Hf2ZrVN4 (P4mm)

This crystal was modelled from Hf2ZrTiN4 (P4mm; itself made from ZrN by substitution) by replacing Ti by V.

The geometry is from PBEsol (our DFT code, 420 eV cutoff) under symmetry constraints. Single-point runs followed with r2SCAN+SOC (VASP). Values from the hybrid HSE06 (our DFT code) follow a separate relaxation.

Computing times, on virtual CPUs of a shared AMD EPYC server
Method | k-points | One run
PBEsol (our DFT code) | 11×11×4 | 76 s on 1 CPU
r2SCAN (Quantum ESPRESSO) | 11×11×4 | not given
r2SCAN+SOC (VASP) | 11×11×4 | not given
v2-sregTM (VASP) | 11×11×4 | not given
HSE06 (our DFT code) | 9×9×3 | 72 s on 6 CPUs
HISS (our DFT code) | 9×9×3 | 63 s on 6 CPUs
One run is the wall time to compute the 8-atom cell from scratch, at fixed geometry with those k-points, plus any analysis of its bands, orbitals and charges, which differs between methods.

A machine-learned potential finds that this structure, once disturbed, distorts and gains at least 5 meV per atom. HSE06 tends to make a metal's bands too wide and its moments too large, so a GGA is often nearer to measurement. Bulk Hf2ZrVN4 was computed with parallel spins. At its relaxed geometry under PBEsol, the lower of two antiparallel starts ends about 65 meV per magnetic atom lower, so the moment, gap and stability given are not the ground state's.

{"space_group": "P4mm (No. 99)", "abc_angstrom": [3.144, 3.144, 8.872], "angles": [90, 90, 90], "sites": [["N", "1a", 0, 0, 0.0051], ["N", "1b", 0.5, 0.5, 0.2478], ["N", "1a", 0, 0, 0.4949], ["N", "1b", 0.5, 0.5, 0.7522], ["V", "1a", 0, 0, 0.2521], ["Zr", "1b", 0.5, 0.5, 0.4867], ["Hf", "1a", 0, 0, 0.7485], ["Hf", "1b", 0.5, 0.5, 0.0127]]}

Formation energy (eV/atom): PBEsol gives −1.652
Spin moment per atom (μB): PBEsol gives 0.14, HSE06 gives 0.30, r2SCAN+SOC gives 0.01
Volume per atom (Å³): PBEsol gives 10.96
Bulk modulus (GPa): PBEsol gives 261

It has no band gap in PBEsol. It has none in HSE06 or HISS either.

At 0 K, PBEsol finds no imaginary vibration at the zone centre, though the machine-learned potential PET-OMat-S finds it unstable, with imaginary vibration in a supercell of 32 atoms (down to 101i cm⁻¹).